Relaxed structures: MgZnSi2As4

A uniaxial stress strained MgZnSi2As4 along [110]. Positive strain is tensile. The atoms and the rest of the lattice relaxed, so that the only stress is the imposed one.

MgZnSi2As4 (I-4), -1.2% uniaxial strain along [110], relaxed in r2SCAN (VASP):
{"group": "C2", "cell": {"a": 8.021, "b": 10.965, "c": 5.706, "beta": 134.64}, "sites": [["As", "4c", 0.2258, 0.3777, 0.9678], ["As", "4c", 0.2434, 0.1213, 0.517], ["Mg", "2b", 0, 0.7513, 0.5], ["Si", "2a", 0, 0.5003, 0], ["Si", "2b", 0, 0.2501, 0.5], ["Zn", "2a", 0, 0.0004, 0]]}

MgZnSi2As4 (I-4), -1.2% uniaxial strain along [110], relaxed in PBEsol (VASP):
{"group": "C2", "cell": {"a": 8.016, "b": 10.967, "c": 5.702, "beta": 134.63}, "sites": [["As", "4c", 0.227, 0.3782, 0.9679], ["As", "4c", 0.2424, 0.1207, 0.5145], ["Mg", "2b", 0, 0.7515, 0.5], ["Si", "2a", 0, 0.5004, 0], ["Si", "2b", 0, 0.25, 0.5], ["Zn", "2a", 0, 0.0004, 0]]}

MgZnSi2As4 (I-4), -2.4% uniaxial strain along [110], relaxed in r2SCAN (VASP):
{"group": "C2", "cell": {"a": 7.924, "b": 11.034, "c": 5.672, "beta": 134.27}, "sites": [["As", "4c", 0.226, 0.3772, 0.9672], ["As", "4c", 0.2442, 0.1207, 0.5169], ["Mg", "2b", 0, 0.7527, 0.5], ["Si", "2a", 0, 0.5006, 0], ["Si", "2b", 0, 0.2501, 0.5], ["Zn", "2a", 0, 0.0009, 0]]}

MgZnSi2As4 (I-4), -2.4% uniaxial strain along [110], relaxed in PBEsol (VASP):
{"group": "C2", "cell": {"a": 7.919, "b": 11.038, "c": 5.668, "beta": 134.25}, "sites": [["As", "4c", 0.227, 0.3776, 0.9672], ["As", "4c", 0.2433, 0.1201, 0.5144], ["Mg", "2b", 0, 0.753, 0.5], ["Si", "2a", 0, 0.5007, 0], ["Si", "2b", 0, 0.2499, 0.5], ["Zn", "2a", 0, 0.0009, 0]]}

MgZnSi2As4 (I-4), -3.6% uniaxial strain along [110], relaxed in r2SCAN (VASP):
{"group": "C2", "cell": {"a": 7.827, "b": 11.101, "c": 5.638, "beta": 133.89}, "sites": [["As", "4c", 0.2261, 0.3767, 0.9666], ["As", "4c", 0.2451, 0.1201, 0.5168], ["Mg", "2b", 0, 0.7541, 0.5], ["Si", "2a", 0, 0.5009, 0], ["Si", "2b", 0, 0.25, 0.5], ["Zn", "2a", 0, 0.0013, 0]]}

MgZnSi2As4 (I-4), -3.6% uniaxial strain along [110], relaxed in PBEsol (VASP):
{"group": "C2", "cell": {"a": 7.821, "b": 11.106, "c": 5.634, "beta": 133.86}, "sites": [["As", "4c", 0.2271, 0.3771, 0.9663], ["As", "4c", 0.2444, 0.1195, 0.5146], ["Mg", "2b", 0, 0.7547, 0.5], ["Si", "2a", 0, 0.5009, 0], ["Si", "2b", 0, 0.2498, 0.5], ["Zn", "2a", 0, 0.0015, 0]]}

MgZnSi2As4 (I-4), -3.6% uniaxial strain along [110], other dimensions held, relaxed in r2SCAN (VASP):
{"group": "C2", "cell": {"a": 7.827, "b": 10.894, "c": 5.639, "beta": 133.95}, "sites": [["As", "4c", 0.2261, 0.3766, 0.9667], ["As", "4c", 0.245, 0.1201, 0.5167], ["Mg", "2b", 0, 0.7543, 0.5], ["Si", "2a", 0, 0.5009, 0], ["Si", "2b", 0, 0.2501, 0.5], ["Zn", "2a", 0, 0.0014, 0]]}

MgZnSi2As4 (I-4), -3.6% uniaxial strain along [110], other dimensions held, relaxed in PBEsol (VASP):
{"group": "C2", "cell": {"a": 7.821, "b": 10.893, "c": 5.635, "beta": 133.95}, "sites": [["As", "4c", 0.2273, 0.3769, 0.9665], ["As", "4c", 0.2443, 0.1195, 0.5144], ["Mg", "2b", 0, 0.7548, 0.5], ["Si", "2a", 0, 0.5008, 0], ["Si", "2b", 0, 0.2498, 0.5], ["Zn", "2a", 0, 0.0017, 0]]}
